Relaxed structures: Zr3AlC2

In Zr3AlC2, one Al atom in 6 was replaced by Ti, Mo or Ru. All runs used one cell of 36 atoms, in which the atoms and the lattice relaxed.

Ti substituting for Al in Zr3AlC2 (P63/mmc), 1 in 6, relaxed in r2SCAN:
{"group": "P-62m", "cell": {"a": 5.763, "c": 19.943}, "sites": [["Al", "1b", 0, 0, 0.5], ["Al", "2c", "1/3", "2/3", 0], ["Al", "2d", "1/3", "2/3", 0.5], ["C", "6i", 0, 0.3333, 0.3208], ["C", "6i", 0, 0.6668, 0.1796], ["Ti", "1a", 0, 0, 0], ["Zr", "2e", 0, 0, 0.2494], ["Zr", "4h", "1/3", "2/3", 0.2491], ["Zr", "6i", 0, 0.3364, 0.1181], ["Zr", "6i", 0, 0.6671, 0.3801]]}

Ti substituting for Al in Zr3AlC2 (P63/mmc), 1 in 6, relaxed in PBEsol:
{"group": "P-62m", "cell": {"a": 5.716, "c": 19.744}, "sites": [["Al", "1b", 0, 0, 0.5], ["Al", "2c", "1/3", "2/3", 0], ["Al", "2d", "1/3", "2/3", 0.5], ["C", "6i", 0, 0.3334, 0.3201], ["C", "6i", 0, 0.667, 0.1789], ["Ti", "1a", 0, 0, 0], ["Zr", "2e", 0, 0, 0.2489], ["Zr", "4h", "1/3", "2/3", 0.2487], ["Zr", "6i", 0, 0.3361, 0.1175], ["Zr", "6i", 0, 0.667, 0.3797]]}

Mo substituting for Al in Zr3AlC2 (P63/mmc), 1 in 6, relaxed in r2SCAN:
{"group": "P-62m", "cell": {"a": 5.755, "c": 19.83}, "sites": [["Al", "1b", 0, 0, 0.5], ["Al", "2c", "1/3", "2/3", 0], ["Al", "2d", "1/3", "2/3", 0.5], ["C", "6i", 0, 0.3337, 0.3199], ["C", "6i", 0, 0.6665, 0.1778], ["Mo", "1a", 0, 0, 0], ["Zr", "2e", 0, 0, 0.2483], ["Zr", "4h", "1/3", "2/3", 0.248], ["Zr", "6i", 0, 0.3311, 0.1154], ["Zr", "6i", 0, 0.6669, 0.38]]}

Mo substituting for Al in Zr3AlC2 (P63/mmc), 1 in 6, relaxed in PBEsol:
{"group": "P-62m", "cell": {"a": 5.704, "c": 19.684}, "sites": [["Al", "1b", 0, 0, 0.5], ["Al", "2c", "1/3", "2/3", 0], ["Al", "2d", "1/3", "2/3", 0.5], ["C", "6i", 0, 0.3337, 0.3195], ["C", "6i", 0, 0.6664, 0.1777], ["Mo", "1a", 0, 0, 0], ["Zr", "2e", 0, 0, 0.2482], ["Zr", "4h", "1/3", "2/3", 0.2479], ["Zr", "6i", 0, 0.3304, 0.1155], ["Zr", "6i", 0, 0.6669, 0.3796]]}

Ru substituting for Al in Zr3AlC2 (P63/mmc), 1 in 6, relaxed in r2SCAN (doubtful: the cells may differ in a second way, such as a distortion that only some of them made, so their differences needn't come from the stated change):
{"group": "Amm2", "cell": {"a": 19.812, "b": 9.968, "c": 5.768}, "sites": [["Al", "2a", 0, 0, 0.9999], ["Al", "4d", 0, 0.166, 0.5014], ["Al", "4e", 0.5, 0.2167, 0.548], ["C", "4c", 0.1806, 0, 0.3351], ["C", "4c", 0.3227, 0, 0.6617], ["C", "8f", 0.1803, 0.1667, 0.8348], ["C", "8f", 0.323, 0.1644, 0.1716], ["Ru", "2b", 0.5, 0, 0.8307], ["Zr", "4c", 0.1208, 0, 0.6683], ["Zr", "4c", 0.252, 0, 0.0045], ["Zr", "4c", 0.3882, 0, 0.3351], ["Zr", "8f", 0.1204, 0.1668, 0.1683], ["Zr", "8f", 0.2523, 0.1667, 0.5003], ["Zr", "8f", 0.382, 0.1634, 0.8357]]}

Ru substituting for Al in Zr3AlC2 (P63/mmc), 1 in 6, relaxed in PBEsol (doubtful: the cells may differ in a second way, such as a distortion that only some of them made, so their differences needn't come from the stated change):
{"group": "Amm2", "cell": {"a": 19.666, "b": 9.879, "c": 5.72}, "sites": [["Al", "2b", 0.5, 0, 0.0011], ["Al", "4d", 0, 0.219, 0.4502], ["Al", "4e", 0.5, 0.166, 0.4997], ["C", "4c", 0.1776, 0, 0.3392], ["C", "4c", 0.3192, 0, 0.6657], ["C", "8f", 0.177, 0.1644, 0.829], ["C", "8f", 0.3194, 0.1666, 0.166], ["Ru", "2a", 0, 0, 0.1653], ["Zr", "4c", 0.1116, 0, 0.6659], ["Zr", "4c", 0.248, 0, 0.9965], ["Zr", "4c", 0.3791, 0, 0.3326], ["Zr", "8f", 0.1184, 0.1631, 0.165], ["Zr", "8f", 0.2478, 0.1667, 0.5003], ["Zr", "8f", 0.3794, 0.1667, 0.8326]]}
